Relaxed structures: GaAl2PSb2

In GaAl2PSb2, one Al atom in 18 (next to 4 Sb) was replaced by Mg, Zn or In. All runs used one cell of 54 atoms, in which the atoms and the lattice relaxed.

Mg substituting for Al (next to 4 Sb) in GaAl2PSb2 (P3m1), 1 in 18, relaxed in r2SCAN:
{"group": "R3m", "cell": {"a": 12.597, "c": 31.143}, "sites": [["Al", "3a", 0, 0, 0.4438], ["Al", "3a", 0, 0, 0.779], ["Al", "9b", 0.1102, 0.5551, 0.5623], ["Al", "9b", 0.1105, 0.5552, 0.8975], ["Al", "9b", 0.1109, 0.2218, 0.5615], ["Al", "18c", 0.0021, 0.3339, 0.7777], ["Ga", "9b", 0.2208, 0.1104, 0.6611], ["Ga", "9b", 0.2211, 0.4422, 0.6601], ["Ga", "9b", 0.2217, 0.4433, 0.9944], ["Mg", "3a", 0, 0, 0.1151], ["P", "9b", 0.1088, 0.5544, 0.9733], ["P", "9b", 0.1103, 0.2207, 0.6376], ["P", "9b", 0.111, 0.5555, 0.6382], ["Sb", "3a", 0, 0, 0.2021], ["Sb", "3a", 0, 0, 0.5291], ["Sb", "3a", 0, 0, 0.8642], ["Sb", "9b", 0.2211, 0.4422, 0.7444], ["Sb", "9b", 0.2214, 0.1107, 0.7466], ["Sb", "9b", 0.2217, 0.4433, 0.0797], ["Sb", "18c", 0.0004, 0.3325, 0.1967]]}

Mg substituting for Al (next to 4 Sb) in GaAl2PSb2 (P3m1), 1 in 18, relaxed in PBEsol:
{"group": "R3m", "cell": {"a": 12.547, "c": 31.083}, "sites": [["Al", "3a", 0, 0, 0.2207], ["Al", "3a", 0, 0, 0.5562], ["Al", "9b", 0.2215, 0.443, 0.4353], ["Al", "9b", 0.2217, 0.4433, 0.7708], ["Al", "9b", 0.2218, 0.1109, 0.4383], ["Al", "18c", 0.0009, 0.3358, 0.5556], ["Ga", "9b", 0.1091, 0.5545, 0.6739], ["Ga", "9b", 0.11, 0.555, 0.3393], ["Ga", "9b", 0.1103, 0.2206, 0.3392], ["Mg", "3a", 0, 0, 0.8839], ["P", "9b", 0.2207, 0.1103, 0.3621], ["P", "9b", 0.221, 0.442, 0.3595], ["P", "9b", 0.2221, 0.4443, 0.6949], ["Sb", "3a", 0, 0, 0.1356], ["Sb", "3a", 0, 0, 0.471], ["Sb", "3a", 0, 0, 0.7972], ["Sb", "9b", 0.1098, 0.5549, 0.5895], ["Sb", "9b", 0.1099, 0.555, 0.254], ["Sb", "9b", 0.1106, 0.2212, 0.2536], ["Sb", "18c", 0.0014, 0.3343, 0.4701]]}

Zn substituting for Al (next to 4 Sb) in GaAl2PSb2 (P3m1), 1 in 18, relaxed in r2SCAN:
{"group": "R3m", "cell": {"a": 12.577, "c": 31.026}, "sites": [["Al", "3a", 0, 0, 0.1111], ["Al", "3a", 0, 0, 0.4449], ["Al", "9b", 0.1099, 0.2198, 0.896], ["Al", "9b", 0.1107, 0.5553, 0.2292], ["Al", "9b", 0.111, 0.5555, 0.8955], ["Al", "18c", 0.0023, 0.3343, 0.4444], ["Ga", "9b", 0.2216, 0.1108, 0.3274], ["Ga", "9b", 0.2218, 0.4436, 0.3282], ["Ga", "9b", 0.222, 0.4439, 0.6609], ["P", "9b", 0.1107, 0.5553, 0.6389], ["P", "9b", 0.1109, 0.2218, 0.3051], ["P", "9b", 0.1111, 0.2221, 0.6387], ["Sb", "3a", 0, 0, 0.1966], ["Sb", "3a", 0, 0, 0.5305], ["Sb", "3a", 0, 0, 0.8626], ["Sb", "9b", 0.2179, 0.1089, 0.7465], ["Sb", "9b", 0.2219, 0.4438, 0.7464], ["Sb", "9b", 0.2222, 0.4444, 0.0797], ["Sb", "18c", 0.0002, 0.3328, 0.8635], ["Zn", "3a", 0, 0, 0.779]]}

Zn substituting for Al (next to 4 Sb) in GaAl2PSb2 (P3m1), 1 in 18, relaxed in PBEsol:
{"group": "R3m", "cell": {"a": 12.531, "c": 30.953}, "sites": [["Al", "3a", 0, 0, 0.1111], ["Al", "3a", 0, 0, 0.445], ["Al", "9b", 0.1098, 0.2197, 0.8964], ["Al", "9b", 0.1107, 0.5554, 0.2295], ["Al", "9b", 0.111, 0.5555, 0.8959], ["Al", "18c", 0.0023, 0.3344, 0.4445], ["Ga", "9b", 0.2217, 0.1109, 0.327], ["Ga", "9b", 0.2219, 0.4438, 0.3278], ["Ga", "9b", 0.2219, 0.4439, 0.6605], ["P", "9b", 0.1108, 0.5554, 0.6393], ["P", "9b", 0.1109, 0.2219, 0.3055], ["P", "9b", 0.111, 0.2221, 0.6391], ["Sb", "3a", 0, 0, 0.1966], ["Sb", "3a", 0, 0, 0.5306], ["Sb", "3a", 0, 0, 0.8622], ["Sb", "9b", 0.2171, 0.1086, 0.7462], ["Sb", "9b", 0.2218, 0.4437, 0.7461], ["Sb", "9b", 0.2221, 0.1111, 0.4127], ["Sb", "18c", 0.0003, 0.3327, 0.8635], ["Zn", "3a", 0, 0, 0.7791]]}

In substituting for Al (next to 4 Sb) in GaAl2PSb2 (P3m1), 1 in 18, relaxed in r2SCAN:
{"group": "R3m", "cell": {"a": 12.657, "c": 30.996}, "sites": [["Al", "3a", 0, 0, 0.1106], ["Al", "3a", 0, 0, 0.4449], ["Al", "9b", 0.1086, 0.5543, 0.5634], ["Al", "9b", 0.1108, 0.2216, 0.2285], ["Al", "9b", 0.111, 0.5555, 0.2289], ["Al", "18c", 0.0001, 0.3346, 0.7778], ["Ga", "9b", 0.2214, 0.1107, 0.3275], ["Ga", "9b", 0.2216, 0.4432, 0.3264], ["Ga", "9b", 0.2219, 0.4439, 0.6608], ["In", "3a", 0, 0, 0.7791], ["P", "9b", 0.1097, 0.5549, 0.6395], ["P", "9b", 0.1106, 0.2212, 0.3048], ["P", "9b", 0.1111, 0.2222, 0.6386], ["Sb", "3a", 0, 0, 0.1964], ["Sb", "3a", 0, 0, 0.5308], ["Sb", "3a", 0, 0, 0.8687], ["Sb", "9b", 0.2177, 0.4355, 0.4117], ["Sb", "9b", 0.2216, 0.1108, 0.4133], ["Sb", "9b", 0.222, 0.444, 0.7465], ["Sb", "18c", 0.0002, 0.3335, 0.5305]]}

In substituting for Al (next to 4 Sb) in GaAl2PSb2 (P3m1), 1 in 18, relaxed in PBEsol:
{"group": "R3m", "cell": {"a": 12.607, "c": 30.916}, "sites": [["Al", "3a", 0, 0, 0.1106], ["Al", "3a", 0, 0, 0.445], ["Al", "9b", 0.1085, 0.5543, 0.5637], ["Al", "9b", 0.1108, 0.2215, 0.2288], ["Al", "9b", 0.111, 0.5555, 0.2293], ["Al", "18c", 0.0003, 0.3346, 0.778], ["Ga", "9b", 0.2214, 0.1107, 0.327], ["Ga", "9b", 0.2217, 0.4433, 0.3259], ["Ga", "9b", 0.222, 0.444, 0.6602], ["In", "3a", 0, 0, 0.7791], ["P", "9b", 0.1098, 0.5549, 0.64], ["P", "9b", 0.1106, 0.2212, 0.3053], ["P", "9b", 0.1111, 0.2222, 0.6391], ["Sb", "3a", 0, 0, 0.1963], ["Sb", "3a", 0, 0, 0.5308], ["Sb", "3a", 0, 0, 0.8685], ["Sb", "9b", 0.2178, 0.4355, 0.4113], ["Sb", "9b", 0.2216, 0.1108, 0.4129], ["Sb", "9b", 0.222, 0.444, 0.746], ["Sb", "18c", 0.0002, 0.3335, 0.5305]]}
